Relaxed structures: NiTiO3

In NiTiO3, one Ni atom in 8 was replaced by Mo, Ru or Pd. All runs used one cell of 40 atoms, in which the atoms and the lattice relaxed.

Mo substituting for Ni in NiTiO3 (R-3), 1 in 8, spin-polarized, not the ground state, relaxed in r2SCAN:
{"group": "R3", "cell": {"a": 10.083, "c": 13.842}, "sites": [["Mo", "3a", 0, 0, 0.8474], ["Ni", "3a", 0, 0, 0.1504], ["Ni", "9b", 0.0014, 0.5005, 0.8496], ["Ni", "9b", 0.0044, 0.502, 0.1505], ["O", "9b", 0.0061, 0.1578, 0.7464], ["O", "9b", 0.0065, 0.6575, 0.7477], ["O", "9b", 0.0079, 0.1822, 0.0805], ["O", "9b", 0.0157, 0.8397, 0.5853], ["O", "9b", 0.0174, 0.3406, 0.5863], ["O", "9b", 0.1569, 0.1505, 0.2529], ["O", "9b", 0.1579, 0.675, 0.5884], ["O", "9b", 0.1736, 0.4902, 0.0798], ["Ti", "3a", 0, 0, 0.3534], ["Ti", "3a", 0, 0, 0.6389], ["Ti", "9b", 0.1655, 0.8295, 0.6893], ["Ti", "9b", 0.1658, 0.3395, 0.9798]]}

Mo substituting for Ni in NiTiO3 (R-3), 1 in 8, spin-polarized, not the ground state, relaxed in PBEsol:
{"group": "R3", "cell": {"a": 10.027, "c": 13.714}, "sites": [["Mo", "3a", 0, 0, 0.8468], ["Ni", "3a", 0, 0, 0.1519], ["Ni", "9b", 0.0011, 0.5004, 0.1512], ["Ni", "9b", 0.0018, 0.5005, 0.8485], ["O", "9b", 0.0053, 0.6573, 0.7478], ["O", "9b", 0.0064, 0.1554, 0.7468], ["O", "9b", 0.0074, 0.1813, 0.0818], ["O", "9b", 0.0143, 0.8367, 0.5841], ["O", "9b", 0.0169, 0.339, 0.5859], ["O", "9b", 0.1577, 0.1515, 0.2527], ["O", "9b", 0.163, 0.6729, 0.5884], ["O", "9b", 0.1715, 0.4911, 0.0803], ["Ti", "3a", 0, 0, 0.3523], ["Ti", "3a", 0, 0, 0.636], ["Ti", "9b", 0.1651, 0.3406, 0.9821], ["Ti", "9b", 0.1658, 0.8295, 0.688]]}

Mo substituting for Ni in NiTiO3 (R-3), 1 in 8, spin-polarized, not the ground state, relaxed in r2SCAN+rVV10:
{"group": "R3", "cell": {"a": 10.062, "c": 13.784}, "sites": [["Mo", "3a", 0, 0, 0.8476], ["Ni", "3a", 0, 0, 0.1504], ["Ni", "9b", 0.0014, 0.5003, 0.8497], ["Ni", "9b", 0.0042, 0.5018, 0.1504], ["O", "9b", 0.0058, 0.1578, 0.7463], ["O", "9b", 0.0062, 0.6573, 0.7478], ["O", "9b", 0.008, 0.182, 0.0807], ["O", "9b", 0.0154, 0.8393, 0.5852], ["O", "9b", 0.0176, 0.3405, 0.5861], ["O", "9b", 0.1566, 0.1509, 0.2527], ["O", "9b", 0.1578, 0.675, 0.5884], ["O", "9b", 0.1731, 0.4901, 0.0801], ["Ti", "3a", 0, 0, 0.3533], ["Ti", "3a", 0, 0, 0.6388], ["Ti", "9b", 0.1656, 0.8294, 0.6892], ["Ti", "9b", 0.166, 0.34, 0.98]]}

Mo substituting for Ni in NiTiO3 (R-3), 1 in 8, spin-polarized, not the ground state, relaxed in HSE06:
{"group": "R3", "cell": {"a": 10.075, "c": 13.885}, "sites": [["Mo", "3a", 0, 0, 0.8479], ["Ni", "3a", 0, 0, 0.1501], ["Ni", "9b", 0.0006, 0.4997, 0.85], ["Ni", "9b", 0.0037, 0.5012, 0.1499], ["O", "9b", 0.0067, 0.1825, 0.0799], ["O", "9b", 0.0076, 0.6577, 0.7465], ["O", "9b", 0.0085, 0.1579, 0.746], ["O", "9b", 0.0171, 0.842, 0.5861], ["O", "9b", 0.0186, 0.3424, 0.5874], ["O", "9b", 0.1565, 0.1515, 0.2531], ["O", "9b", 0.1569, 0.6754, 0.5892], ["O", "9b", 0.173, 0.489, 0.0796], ["Ti", "3a", 0, 0, 0.3524], ["Ti", "3a", 0, 0, 0.6394], ["Ti", "9b", 0.1664, 0.8288, 0.6888], ["Ti", "9b", 0.1672, 0.3418, 0.9804]]}

Ru substituting for Ni in NiTiO3 (R-3), 1 in 8, spin-polarized, not the ground state, relaxed in r2SCAN:
{"group": "R3", "cell": {"a": 10.089, "c": 13.681}, "sites": [["Ni", "3a", 0, 0, 0.1497], ["Ni", "9b", 0.0001, 0.5013, 0.8498], ["Ni", "9b", 0.0067, 0.503, 0.1508], ["O", "9b", 0.0055, 0.1637, 0.7493], ["O", "9b", 0.0068, 0.6575, 0.7474], ["O", "9b", 0.0108, 0.1828, 0.0793], ["O", "9b", 0.015, 0.3384, 0.5863], ["O", "9b", 0.016, 0.8407, 0.5879], ["O", "9b", 0.1574, 0.1496, 0.2524], ["O", "9b", 0.1589, 0.6769, 0.5854], ["O", "9b", 0.1758, 0.4904, 0.0805], ["Ru", "3a", 0, 0, 0.8414], ["Ti", "3a", 0, 0, 0.3555], ["Ti", "3a", 0, 0, 0.6495], ["Ti", "9b", 0.1645, 0.3336, 0.9763], ["Ti", "9b", 0.1659, 0.8305, 0.6892]]}

Ru substituting for Ni in NiTiO3 (R-3), 1 in 8, spin-polarized, not the ground state, relaxed in PBEsol:
{"group": "R3", "cell": {"a": 10.048, "c": 13.509}, "sites": [["Ni", "3a", 0, 0, 0.1504], ["Ni", "9b", 0.0002, 0.5014, 0.8484], ["Ni", "9b", 0.0073, 0.5034, 0.1513], ["O", "9b", 0.005, 0.6569, 0.7477], ["O", "9b", 0.0051, 0.1637, 0.7518], ["O", "9b", 0.0109, 0.1816, 0.08], ["O", "9b", 0.0136, 0.336, 0.586], ["O", "9b", 0.0138, 0.8387, 0.5876], ["O", "9b", 0.1573, 0.1509, 0.2513], ["O", "9b", 0.1614, 0.6775, 0.5843], ["O", "9b", 0.1744, 0.4901, 0.0811], ["Ru", "3a", 0, 0, 0.8414], ["Ti", "3a", 0, 0, 0.3542], ["Ti", "3a", 0, 0, 0.6495], ["Ti", "9b", 0.1641, 0.3339, 0.9771], ["Ti", "9b", 0.1657, 0.8306, 0.6882]]}

Ru substituting for Ni in NiTiO3 (R-3), 1 in 8, spin-polarized, not the ground state, relaxed in r2SCAN+rVV10:
{"group": "R3", "cell": {"a": 10.07, "c": 13.622}, "sites": [["Ni", "3a", 0, 0, 0.1495], ["Ni", "9b", 0.0001, 0.5013, 0.85], ["Ni", "9b", 0.0069, 0.5032, 0.1507], ["O", "9b", 0.0051, 0.1639, 0.7494], ["O", "9b", 0.0065, 0.6573, 0.7475], ["O", "9b", 0.0109, 0.1826, 0.0794], ["O", "9b", 0.0149, 0.3381, 0.5862], ["O", "9b", 0.0157, 0.8404, 0.5879], ["O", "9b", 0.1572, 0.1498, 0.2523], ["O", "9b", 0.159, 0.677, 0.5852], ["O", "9b", 0.1756, 0.4902, 0.0806], ["Ru", "3a", 0, 0, 0.8416], ["Ti", "3a", 0, 0, 0.3554], ["Ti", "3a", 0, 0, 0.6498], ["Ti", "9b", 0.1645, 0.3336, 0.9764], ["Ti", "9b", 0.1659, 0.8306, 0.6891]]}

Ru substituting for Ni in NiTiO3 (R-3), 1 in 8, spin-polarized, not the ground state, relaxed in HSE06:
{"group": "R3", "cell": {"a": 10.078, "c": 13.745}, "sites": [["Ni", "3a", 0, 0, 0.1491], ["Ni", "9b", 0.0056, 0.5025, 0.1501], ["Ni", "9b", 0.1656, 0.8321, 0.184], ["O", "9b", 0.0067, 0.1633, 0.7476], ["O", "9b", 0.0086, 0.684, 0.0799], ["O", "9b", 0.0101, 0.1841, 0.0787], ["O", "9b", 0.0164, 0.3406, 0.5871], ["O", "9b", 0.0176, 0.8425, 0.5886], ["O", "9b", 0.1576, 0.6762, 0.5867], ["O", "9b", 0.1578, 0.1486, 0.2535], ["O", "9b", 0.1759, 0.0196, 0.413], ["Ru", "3a", 0, 0, 0.8413], ["Ti", "3a", 0, 0, 0.3552], ["Ti", "3a", 0, 0, 0.6501], ["Ti", "9b", 0, 0.4983, 0.6436], ["Ti", "9b", 0.1663, 0.8308, 0.6886]]}

Pd substituting for Ni in NiTiO3 (R-3), 1 in 8, spin-polarized, not the ground state, relaxed in r2SCAN:
{"group": "R3", "cell": {"a": 10.094, "c": 13.823}, "sites": [["Ni", "3a", 0, 0, 0.1509], ["Ni", "9b", 0.0011, 0.5004, 0.8499], ["Ni", "9b", 0.0035, 0.5017, 0.1507], ["O", "9b", 0.0026, 0.1601, 0.7421], ["O", "9b", 0.007, 0.6575, 0.7494], ["O", "9b", 0.0092, 0.1824, 0.0798], ["O", "9b", 0.0157, 0.8409, 0.5852], ["O", "9b", 0.0173, 0.3428, 0.585], ["O", "9b", 0.1493, 0.677, 0.5887], ["O", "9b", 0.1556, 0.1493, 0.2538], ["O", "9b", 0.1752, 0.4905, 0.0806], ["Pd", "3a", 0, 0, 0.8505], ["Ti", "3a", 0, 0, 0.3561], ["Ti", "3a", 0, 0, 0.6416], ["Ti", "9b", 0.1651, 0.8305, 0.6902], ["Ti", "9b", 0.1664, 0.3365, 0.9783]]}

Pd substituting for Ni in NiTiO3 (R-3), 1 in 8, spin-polarized, not the ground state, relaxed in PBEsol:
{"group": "R3", "cell": {"a": 10.041, "c": 13.659}, "sites": [["Ni", "3a", 0, 0, 0.1522], ["Ni", "9b", 0.001, 0.5003, 0.8487], ["Ni", "9b", 0.0028, 0.5015, 0.152], ["O", "9b", 0.0007, 0.1589, 0.7426], ["O", "9b", 0.0047, 0.6566, 0.7499], ["O", "9b", 0.0095, 0.1814, 0.0809], ["O", "9b", 0.0142, 0.8384, 0.5844], ["O", "9b", 0.0163, 0.3407, 0.5845], ["O", "9b", 0.1522, 0.6769, 0.5879], ["O", "9b", 0.1555, 0.1507, 0.2528], ["O", "9b", 0.1734, 0.4903, 0.0816], ["Pd", "3a", 0, 0, 0.8487], ["Ti", "3a", 0, 0, 0.3555], ["Ti", "3a", 0, 0, 0.6411], ["Ti", "9b", 0.1649, 0.8301, 0.69], ["Ti", "9b", 0.1659, 0.3365, 0.9789]]}

Pd substituting for Ni in NiTiO3 (R-3), 1 in 8, spin-polarized, not the ground state, relaxed in r2SCAN+rVV10:
{"group": "R3", "cell": {"a": 10.074, "c": 13.762}, "sites": [["Ni", "3a", 0, 0, 0.1507], ["Ni", "9b", 0.0011, 0.5004, 0.8501], ["Ni", "9b", 0.0036, 0.5017, 0.1505], ["O", "9b", 0.0022, 0.16, 0.7423], ["O", "9b", 0.0067, 0.6573, 0.7495], ["O", "9b", 0.0093, 0.1822, 0.0799], ["O", "9b", 0.0155, 0.8405, 0.5852], ["O", "9b", 0.0172, 0.3426, 0.5848], ["O", "9b", 0.1494, 0.6771, 0.5883], ["O", "9b", 0.1555, 0.1495, 0.2537], ["O", "9b", 0.1749, 0.4904, 0.0808], ["Pd", "3a", 0, 0, 0.8508], ["Ti", "3a", 0, 0, 0.3561], ["Ti", "3a", 0, 0, 0.6418], ["Ti", "9b", 0.1651, 0.8306, 0.6901], ["Ti", "9b", 0.1665, 0.3365, 0.9784]]}
